Relaxed structures: AcZnPO

In AcZnPO, one Ac atom in 8 was replaced by Ba or Lu. All runs used one cell of 32 atoms, in which the atoms and the lattice relaxed.

AcZnPO (R-3m), relaxed in r2SCAN:
{"group": "R-3m", "cell": {"a": 4.124, "c": 32.455}, "sites": [["Ac", "6c", 0, 0, 0.1168], ["O", "6c", 0, 0, 0.1948], ["P", "6c", 0, 0, 0.3823], ["Zn", "6c", 0, 0, 0.305]]}

AcZnPO (R-3m), relaxed in r2SCAN+rVV10:
{"group": "R-3m", "cell": {"a": 4.109, "c": 32.324}, "sites": [["Ac", "6c", 0, 0, 0.1167], ["O", "6c", 0, 0, 0.1948], ["P", "6c", 0, 0, 0.3823], ["Zn", "6c", 0, 0, 0.305]]}

Ba substituting for Ac in AcZnPO (R-3m), 1 in 8, relaxed in r2SCAN:
{"group": "R3m", "cell": {"a": 8.231, "c": 32.988}, "sites": [["Ac", "3a", 0, 0, 0.617], ["Ac", "9b", 0.1667, 0.3335, 0.9514], ["Ac", "9b", 0.1672, 0.3343, 0.7154], ["Ba", "3a", 0, 0, 0.3838], ["O", "3a", 0, 0, 0.3022], ["O", "3a", 0, 0, 0.6944], ["O", "9b", 0.0042, 0.5021, 0.3045], ["O", "9b", 0.0183, 0.5091, 0.6934], ["P", "3a", 0, 0, 0.1188], ["P", "3a", 0, 0, 0.883], ["P", "9b", 0.0004, 0.5002, 0.8818], ["P", "9b", 0.1681, 0.3362, 0.4529], ["Zn", "3a", 0, 0, 0.1946], ["Zn", "3a", 0, 0, 0.8067], ["Zn", "9b", 0.167, 0.334, 0.1391], ["Zn", "9b", 0.1672, 0.3343, 0.528]]}

Ba substituting for Ac in AcZnPO (R-3m), 1 in 8, relaxed in PBEsol:
{"group": "R3m", "cell": {"a": 8.161, "c": 32.526}, "sites": [["Ac", "3a", 0, 0, 0.3832], ["Ac", "9b", 0.0001, 0.5, 0.3822], ["Ac", "9b", 0.0009, 0.5004, 0.6177], ["Ba", "3a", 0, 0, 0.6162], ["O", "3a", 0, 0, 0.3056], ["O", "3a", 0, 0, 0.6979], ["O", "9b", 0.1687, 0.3373, 0.0288], ["O", "9b", 0.1753, 0.3506, 0.6398], ["P", "3a", 0, 0, 0.1166], ["P", "3a", 0, 0, 0.8817], ["P", "9b", 0.0027, 0.5014, 0.8809], ["P", "9b", 0.1669, 0.3338, 0.4511], ["Zn", "3a", 0, 0, 0.1935], ["Zn", "3a", 0, 0, 0.8053], ["Zn", "9b", 0.0007, 0.5003, 0.1944], ["Zn", "9b", 0.0009, 0.5005, 0.8051]]}

Ba substituting for Ac in AcZnPO (R-3m), 1 in 8, relaxed in r2SCAN+rVV10:
{"group": "R3m", "cell": {"a": 8.201, "c": 32.834}, "sites": [["Ac", "3a", 0, 0, 0.6169], ["Ac", "9b", 0.1667, 0.3334, 0.9513], ["Ac", "9b", 0.1671, 0.3342, 0.7155], ["Ba", "3a", 0, 0, 0.3837], ["O", "3a", 0, 0, 0.3022], ["O", "3a", 0, 0, 0.6944], ["O", "9b", 0.0041, 0.5021, 0.3045], ["O", "9b", 0.0178, 0.5089, 0.6935], ["P", "3a", 0, 0, 0.1187], ["P", "3a", 0, 0, 0.883], ["P", "9b", 0.0004, 0.5002, 0.8819], ["P", "9b", 0.1681, 0.3361, 0.4528], ["Zn", "3a", 0, 0, 0.1946], ["Zn", "3a", 0, 0, 0.8066], ["Zn", "9b", 0.167, 0.3341, 0.1391], ["Zn", "9b", 0.1671, 0.3343, 0.528]]}

Lu substituting for Ac in AcZnPO (R-3m), 1 in 8, relaxed in r2SCAN:
{"group": "R3m", "cell": {"a": 8.173, "c": 32.271}, "sites": [["Ac", "3a", 0, 0, 0.1171], ["Ac", "9b", 0.0007, 0.5003, 0.8843], ["Ac", "9b", 0.1673, 0.3346, 0.4505], ["Lu", "3a", 0, 0, 0.8751], ["O", "3a", 0, 0, 0.1953], ["O", "3a", 0, 0, 0.8068], ["O", "9b", 0.1684, 0.3369, 0.1399], ["O", "9b", 0.1803, 0.3606, 0.5296], ["P", "3a", 0, 0, 0.3821], ["P", "3a", 0, 0, 0.6178], ["P", "9b", 0.0045, 0.5022, 0.6167], ["P", "9b", 0.1668, 0.3336, 0.7161], ["Zn", "3a", 0, 0, 0.3041], ["Zn", "3a", 0, 0, 0.6952], ["Zn", "9b", 0.1667, 0.3334, 0.0276], ["Zn", "9b", 0.1685, 0.337, 0.6375]]}

Lu substituting for Ac in AcZnPO (R-3m), 1 in 8, relaxed in PBEsol:
{"group": "R3m", "cell": {"a": 8.104, "c": 31.847}, "sites": [["Ac", "3a", 0, 0, 0.3831], ["Ac", "9b", 0.0013, 0.5006, 0.383], ["Ac", "9b", 0.1668, 0.3337, 0.9489], ["Lu", "3a", 0, 0, 0.6242], ["O", "3a", 0, 0, 0.3047], ["O", "3a", 0, 0, 0.6932], ["O", "9b", 0.0033, 0.5017, 0.6935], ["O", "9b", 0.0258, 0.5129, 0.3037], ["P", "3a", 0, 0, 0.1177], ["P", "3a", 0, 0, 0.8825], ["P", "9b", 0.0003, 0.5002, 0.1168], ["P", "9b", 0.1693, 0.3386, 0.2172], ["Zn", "3a", 0, 0, 0.1964], ["Zn", "3a", 0, 0, 0.8045], ["Zn", "9b", 0.0028, 0.5014, 0.1958], ["Zn", "9b", 0.1667, 0.3334, 0.139]]}

Lu substituting for Ac in AcZnPO (R-3m), 1 in 8, relaxed in r2SCAN+rVV10:
{"group": "R3m", "cell": {"a": 8.143, "c": 32.132}, "sites": [["Ac", "3a", 0, 0, 0.117], ["Ac", "9b", 0.0004, 0.5002, 0.8844], ["Ac", "9b", 0.1674, 0.3348, 0.4505], ["Lu", "3a", 0, 0, 0.8757], ["O", "3a", 0, 0, 0.1952], ["O", "3a", 0, 0, 0.807], ["O", "9b", 0.1685, 0.3369, 0.1399], ["O", "9b", 0.1802, 0.3603, 0.5297], ["P", "3a", 0, 0, 0.382], ["P", "3a", 0, 0, 0.6178], ["P", "9b", 0.005, 0.5025, 0.6165], ["P", "9b", 0.1668, 0.3336, 0.7161], ["Zn", "3a", 0, 0, 0.3039], ["Zn", "3a", 0, 0, 0.6953], ["Zn", "9b", 0.1667, 0.3334, 0.0275], ["Zn", "9b", 0.1684, 0.3367, 0.6375]]}
